Computed properties of Sc6Au5Ga (Cmmm)

The starting structure is a calculated one from the Alexandria database (agm006100157).

How was it computed?
Structure relaxed by r2SCAN in our DFT code. Also run on that structure: the hybrid HSE06 (our DFT code). Relaxed separately: PBEsol (our DFT code) and the machine-learned potential MACE-MPA-0.

Computing times, on virtual CPUs of a shared AMD EPYC server
Method | k-points | One run
r2SCAN (our DFT code) | 7×7×4 | 93 s on 1 CPU
r2SCAN (VASP) | 7×7×4 | not given
PBEsol (our DFT code) | 7×7×4 | 55 s on 1 CPU
r2SCAN+SOC (our DFT code) | 7×7×4 | 74 s on 4 CPUs
HSE06 (our DFT code) | 7×7×4 | 63 s on 8 CPUs
HISS (our DFT code) | 7×7×4 | 65 s on 8 CPUs
MACE-MPA-0 | n/a | under 1 s on 1 CPU
One run is the wall time to compute the 12-atom cell from scratch, at fixed geometry with those k-points, plus any analysis of its bands, orbitals and charges, which differs between methods.

HSE06 tends to make a metal's bands too wide and its moments too large, so a GGA is often nearer to measurement. The density of states is a broadened average over interpolated bands, and can be 20% or more from the value at the Fermi level itself.

Where are the atoms?
Orthorhombic, Cmmm (No. 65), with a = 4.740 Å, b = 14.349 Å, c = 6.818 Å
Sc 4k (0, 0, 0.243), 8n (0, 0.3332, 0.253)
Ga 2c (0, 1/2, 1/2)
Au 2b (0, 1/2, 0), 4i (0, 0.1729, 0), 4j (0, 0.1525, 1/2)

What does the calculation predict?
Formation energy (eV/atom): r2SCAN gives −0.848, PBEsol gives −0.803, MACE-MPA-0 gives −0.775
Volume per atom (Å³): r2SCAN gives 19.32, PBEsol gives 18.85, MACE-MPA-0 gives 19.71
Bulk modulus (GPa): PBEsol gives 111, MACE-MPA-0 gives 83
Density of states within 0.4 eV of E_F (states/eV per atom): r2SCAN gives 0.63, HSE06 gives 0.44, PBEsol gives 0.76
Shear modulus (GPa): PBEsol gives 36, MACE-MPA-0 gives 39
Debye temperature from elasticity (K): PBEsol gives 241, MACE-MPA-0 gives 253

It has no band gap in r2SCAN. It has none in HSE06 or HISS either.

What is known of its stability?
At 0 K, MACE-MPA-0 finds no imaginary vibration in a supercell of 24 atoms.